Relaxed structures: Gd2Cu2In

In Gd2Cu2In, every Cu atom was replaced by Li, Ni, Zn or Au. Each began in the structure of Gd2Cu2In, and the atoms and the lattice relaxed within its symmetry.

Gd2Cu2In (P4/mbm), spin-polarized, relaxed in r2SCAN:
{"group": "P4/mbm", "cell": {"a": 7.492, "c": 3.848}, "sites": [["Cu", "4h", 0.1192, 0.3808, 0.5], ["Gd", "4g", 0.1741, 0.6741, 0], ["In", "2b", 0, 0, 0.5]]}

Gd2Cu2In (P4/mbm), spin-polarized, relaxed in HSE06:
{"group": "P4/mbm", "cell": {"a": 7.549, "c": 3.887}, "sites": [["Cu", "4h", 0.1202, 0.3798, 0.5], ["Gd", "4g", 0.1736, 0.6736, 0], ["In", "2b", 0, 0, 0.5]]}

Gd2Cu2In (P4/mbm), spin-polarized, relaxed in HSE12s:
{"group": "P4/mbm", "cell": {"a": 7.556, "c": 3.926}, "sites": [["Cu", "4h", 0.1205, 0.3795, 0.5], ["Gd", "4g", 0.1738, 0.6738, 0], ["In", "2b", 0, 0, 0.5]]}

Gd2Li2In (P4/mbm), spin-polarized, relaxed in r2SCAN:
{"group": "P4/mbm", "cell": {"a": 7.093, "c": 4.817}, "sites": [["Gd", "4g", 0.1805, 0.6805, 0], ["In", "2b", 0, 0, 0.5], ["Li", "4h", 0.133, 0.367, 0.5]]}

Gd2Li2In (P4/mbm), spin-polarized, relaxed in HSE06:
{"group": "P4/mbm", "cell": {"a": 7.108, "c": 4.845}, "sites": [["Gd", "4g", 0.1822, 0.6822, 0], ["In", "2b", 0, 0, 0.5], ["Li", "4h", 0.1309, 0.3691, 0.5]]}

Gd2Li2In (P4/mbm), spin-polarized, relaxed in HSE12s:
{"group": "P4/mbm", "cell": {"a": 7.131, "c": 4.852}, "sites": [["Gd", "4g", 0.182, 0.682, 0], ["In", "2b", 0, 0, 0.5], ["Li", "4h", 0.1308, 0.3692, 0.5]]}

Gd2Ni2In (P4/mbm), spin-polarized, relaxed in PBEsol:
{"group": "P4/mbm", "cell": {"a": 7.308, "c": 3.65}, "sites": [["Gd", "4g", 0.1752, 0.6752, 0], ["In", "2b", 0, 0, 0.5], ["Ni", "4h", 0.1206, 0.3794, 0.5]]}

Gd2Ni2In (P4/mbm), spin-polarized, relaxed in r2SCAN:
{"group": "P4/mbm", "cell": {"a": 7.38, "c": 3.71}, "sites": [["Gd", "4g", 0.1764, 0.6764, 0], ["In", "2b", 0, 0, 0.5], ["Ni", "4h", 0.1191, 0.3809, 0.5]]}

Gd2Ni2In (P4/mbm), spin-polarized, relaxed in HSE06:
{"group": "P4/mbm", "cell": {"a": 7.489, "c": 3.641}, "sites": [["Gd", "4g", 0.1745, 0.6745, 0], ["In", "2b", 0, 0, 0.5], ["Ni", "4h", 0.1218, 0.3782, 0.5]]}

Gd2Zn2In (P4/mbm), spin-polarized, relaxed in r2SCAN:
{"group": "P4/mbm", "cell": {"a": 7.11, "c": 4.554}, "sites": [["Gd", "4g", 0.1766, 0.6766, 0], ["In", "2b", 0, 0, 0.5], ["Zn", "4h", 0.1226, 0.3774, 0.5]]}

Gd2Zn2In (P4/mbm), spin-polarized, relaxed in HSE06:
{"group": "P4/mbm", "cell": {"a": 7.162, "c": 4.604}, "sites": [["Gd", "4g", 0.1767, 0.6767, 0], ["In", "2b", 0, 0, 0.5], ["Zn", "4h", 0.1232, 0.3768, 0.5]]}

Gd2Zn2In (P4/mbm), spin-polarized, relaxed in HSE12s:
{"group": "P4/mbm", "cell": {"a": 7.195, "c": 4.613}, "sites": [["Gd", "4g", 0.1762, 0.6762, 0], ["In", "2b", 0, 0, 0.5], ["Zn", "4h", 0.1237, 0.3763, 0.5]]}

Gd2Au2In (P4/mbm), spin-polarized, relaxed in r2SCAN:
{"group": "P4/mbm", "cell": {"a": 7.895, "c": 3.852}, "sites": [["Au", "4h", 0.1284, 0.3716, 0.5], ["Gd", "4g", 0.1711, 0.6711, 0], ["In", "2b", 0, 0, 0.5]]}

Gd2Au2In (P4/mbm), spin-polarized, relaxed in HSE06:
{"group": "P4/mbm", "cell": {"a": 7.918, "c": 3.873}, "sites": [["Au", "4h", 0.1281, 0.3719, 0.5], ["Gd", "4g", 0.1708, 0.6708, 0], ["In", "2b", 0, 0, 0.5]]}

Gd2Au2In (P4/mbm), spin-polarized, relaxed in HSE12s:
{"group": "P4/mbm", "cell": {"a": 7.92, "c": 3.892}, "sites": [["Au", "4h", 0.1278, 0.3722, 0.5], ["Gd", "4g", 0.1711, 0.6711, 0], ["In", "2b", 0, 0, 0.5]]}

Gd2Zn2In (P4/mbm), held on the lattice of Gd2Cu2In, spin-polarized, relaxed in PBEsol:
{"group": "P4/mbm", "cell": {"a": 7.438, "c": 3.761}, "sites": [["Gd", "4g", 0.1748, 0.6748, 0], ["In", "2b", 0, 0, 0.5], ["Zn", "4h", 0.121, 0.379, 0.5]]}

Gd2Zn2In (P4/mbm), held on the lattice of Gd2Cu2In, spin-polarized, relaxed in r2SCAN:
{"group": "P4/mbm", "cell": {"a": 7.491, "c": 3.848}, "sites": [["Gd", "4g", 0.177, 0.677, 0], ["In", "2b", 0, 0, 0.5], ["Zn", "4h", 0.1193, 0.3807, 0.5]]}

Gd2Zn2In (P4/mbm), held on the lattice of Gd2Cu2In, spin-polarized, relaxed in HSE06:
{"group": "P4/mbm", "cell": {"a": 7.548, "c": 3.888}, "sites": [["Gd", "4g", 0.1741, 0.6741, 0], ["In", "2b", 0, 0, 0.5], ["Zn", "4h", 0.1218, 0.3782, 0.5]]}

Gd2Zn2In (P4/mbm), held on the lattice of Gd2Cu2In, spin-polarized, relaxed in HSE12s:
{"group": "P4/mbm", "cell": {"a": 7.555, "c": 3.926}, "sites": [["Gd", "4g", 0.1744, 0.6744, 0], ["In", "2b", 0, 0, 0.5], ["Zn", "4h", 0.1217, 0.3782, 0.5]]}
